Trigonal FeRhF6 from first principles

This crystal was modelled from CoRhF6 (R-3) by replacing Co by Fe.

Method
PBEsol: plane-wave DFT (our DFT code), gave the structure
HSE06: hybrid DFT (our DFT code), relaxed for itself
PET-OMat-S: machine-learned potential, relaxed for itself
r2SCAN: meta-GGA DFT (our DFT code), relaxed for itself

Computing times, on virtual CPUs of a shared AMD EPYC server
Method | k-points | One run
PBEsol (our DFT code) | 10×10×10 | 93 s on 1 CPU
r2SCAN (our DFT code) | 10×10×10 | 1.7 min on 1 CPU
r2SCAN-L (VASP) | 10×10×10 | not given
HSE06 (our DFT code) | 10×10×10 | 2.2 min on 16 CPUs
HSE06 (VASP) | 6×6×6 | not given
RPA@r2SCAN (VASP) | n/a | not given
PET-OMat-S | n/a | under 1 s on 1 CPU
PBEsol+DMFT (w2dynamics) | 8×8×8 | not given
One run is the wall time to compute the 8-atom cell from scratch, at fixed geometry with those k-points, plus any analysis of its bands, orbitals and charges, which differs between methods. The RPA's time for a cell covers about twenty starts of its program, on the primitive cell and several k-meshes, which count as one run. DMFT's k-points and times are for primitive cells, which can have fewer atoms, and one run covers its bands and all the iterations of its loop.

Bulk FeRhF6 was computed with parallel spins. At its relaxed geometry under PBEsol, the lower of two antiparallel starts ends within 15 meV per magnetic atom, so the true order is left open.

Structure
data_FeRhF6
_symmetry_space_group_name_H-M 'R-3'
_symmetry_Int_Tables_number 148
_cell_length_a 5.044
_cell_length_b 5.044
_cell_length_c 13.491
_cell_angle_alpha 90
_cell_angle_beta 90
_cell_angle_gamma 120
loop_
_atom_site_label
_atom_site_fract_x
_atom_site_fract_y
_atom_site_fract_z
F1 0.0374 0.3328 0.0824
Fe1 0 0 0
Rh1 0 0 0.5

Fe has 6 F at 1.94 Å; Rh has 6 F at 1.96 Å.

Stability
At 0 K, PBEsol finds no imaginary vibration at the zone centre. The RPA's numerical error is about 5 meV per atom in a crystal with a clear gap and 15 in one without (40 in a magnetic metal), or at times three times that, so it doesn't resolve smaller differences. Its formation energies count from magnetic elements whose own energies can be 0.1 to 0.2 eV per atom off. In RPA@r2SCAN (VASP), at the PBEsol geometry and so with some strain energy, this crystal's formation energy from the elements is −2.034 eV/atom.

Properties
Property | Method and value
Band gap (eV) | PBEsol gives 0.46, HSE06 gives 3.04, r2SCAN gives 1.17
Formation energy (eV/atom) | PBEsol gives −1.818, HSE06 gives −2.235, r2SCAN gives −2.198
Spin moment per atom (μB) | PBEsol gives 0.62, HSE06 gives 0.62, r2SCAN gives 0.62
Volume per atom (Å³) | PBEsol gives 12.38, HSE06 gives 12.77, PET-OMat-S gives 12.97, r2SCAN gives 12.13
Bulk modulus (GPa) | PBEsol gives 34, PET-OMat-S gives 35, r2SCAN gives 41
Harmonic-mean electron mass (m_e) | PBEsol gives 1.438, r2SCAN gives 1.623

In PBEsol the valence edge is mainly Rh d and F p; the conduction edge is mainly Fe d and Rh d. Dynamical mean-field theory (PBEsol+DMFT in w2dynamics; U = 7.2 eV and J = 0.82 eV on Fe d; U = 4.5 eV and J = 0.67 eV on Rh d; a static U of 12 eV on F p) describes the paramagnet at 600 K. Such results depend on U and J. The paramagnet is an insulator, but the Monte Carlo doesn't settle the size of its gap. It has unscreened d moments of up to 4.8 μB.